Magnetic moments of Rb2CoP2O7 (Cc)

The starting structure is that of Cs2CuP2O7 (Cc), with Cu replaced by Co, and Cs replaced by Rb.

Method
VASP relaxed the atoms and the lattice in PBE+U, with PBE PAW potentials (O, P, Co, Rb_sv), a 520 eV cutoff, Gaussian smearing of 0.05 eV, U = 3.32 eV on Co d and 4×4×3 k-points along the computed cell's own vectors. r2SCAN was run once at that geometry, with no U, from the same starting spins. The spins are collinear and spin–orbit coupling is left out, so no moment has an orbital part. An atom's moment is the part within a sphere round it, so the atoms' moments needn't add up to the cell's. In a test, such moments on V to Ni lay typically 0.2 to 0.4 μB from measured ordered moments. In a test, a search of spin orders like the one below ended with antiparallel spins for three in four known antiferromagnets, and with parallel ones for seven in eight ferromagnets.

Computing times, on virtual CPUs of a shared server
Method | k-points | Work | Runs | Total CPU time
PBE+U (VASP) | 4×4×3 | 1 cell of 24 atoms, relaxed | 7 | 6.6 h
r2SCAN (VASP) | 4×4×3 | 1 cell of 24 atoms, fixed geometry | 1 | 2.9 h
A total includes any relaxation, mostly from another method's geometry, and further runs for band edges, spin states, other properties or references, whose cells and meshes can differ.

The PBE+U formation energy is against the pure elements, each relaxed by the same method but with no U on Co. It includes the fitted corrections of Wang et al. (2021) that the Materials Project uses: −0.687 eV for each O and −1.638 eV for each Co. In a test on known compounds, such values lay typically 0.05 eV per atom from measured enthalpies, and over 0.18 in one case of ten. It doesn't show whether the crystal is stable against other compounds.

Structure
The crystal is monoclinic (Cc). Its 24-atom cell in JSON:
{"lattice_angstrom": [[3.7125, -6.4326, -0.0514], [3.7125, 6.4326, -0.0514], [-3.8356, 0.0, 9.3391]], "species": ["O", "O", "O", "O", "O", "O", "O", "O", "O", "O", "O", "O", "O", "O", "P", "P", "P", "P", "Co", "Co", "Rb", "Rb", "Rb", "Rb"], "fractional": [[0.7053, 0.8741, 0.4464], [0.8741, 0.7053, 0.9464], [0.0244, 0.8287, 0.4388], [0.8287, 0.0244, 0.9388], [0.443, 0.7615, 0.9519], [0.7615, 0.443, 0.4519], [0.0522, 0.0443, 0.1749], [0.0443, 0.0522, 0.6749], [0.2005, 0.0876, 0.9714], [0.0876, 0.2005, 0.4714], [0.5537, 0.1123, 0.8824], [0.1123, 0.5537, 0.3824], [0.7126, 0.1519, 0.1413], [0.1519, 0.7126, 0.6413], [0.6166, 0.0023, 0.9813], [0.0023, 0.6166, 0.4813], [0.9928, 0.9541, 0.0099], [0.9541, 0.9928, 0.5099], [0.9846, 0.2353, 0.2893], [0.2353, 0.9846, 0.7893], [0.6304, 0.5173, 0.1326], [0.5173, 0.6304, 0.6326], [0.4062, 0.9816, 0.3147], [0.9816, 0.4062, 0.8147]]}

Spin moments in μB, in the same order of atoms:
PBE+U: 0.00 0.00 0.00 0.00 0.00 0.00 0.04 −0.04 −0.04 0.04 −0.03 0.03 0.04 −0.04 0.00 0.00 0.00 0.00 2.72 −2.72 0.00 0.00 0.00 0.00
r2SCAN: 0.00 0.00 0.00 0.00 0.00 0.00 0.05 −0.05 −0.05 0.05 −0.04 0.04 0.05 −0.05 0.00 0.00 0.00 0.00 2.68 −2.68 0.00 0.00 0.00 0.00

Results
Property | Method and value
Net spin moment of the 24-atom cell | PBE+U gives 0.00 μB, r2SCAN gives 0.00 μB
Formation energy | PBE+U gives −2.497 eV/atom
Volume | PBE+U gives 18.48 Å³ per atom

In PBE+U the state given has antiparallel spins that cancel, and a gap at the computed k-points. Its spins started with sizes of 4 μB on Co. The crystal was first relaxed from a start with parallel spins, and one other pattern of signs was then tried at that geometry. That lay 3 meV per atom of Co below the first state, so it was relaxed in its turn and is the one given. The first had parallel spins, with a net moment of 6.00 μB for this cell. So small a difference leaves the true order open. The relaxation kept the symmetry of the atoms and their starting spins. Any distortions of under 0.02 Å were then averaged out.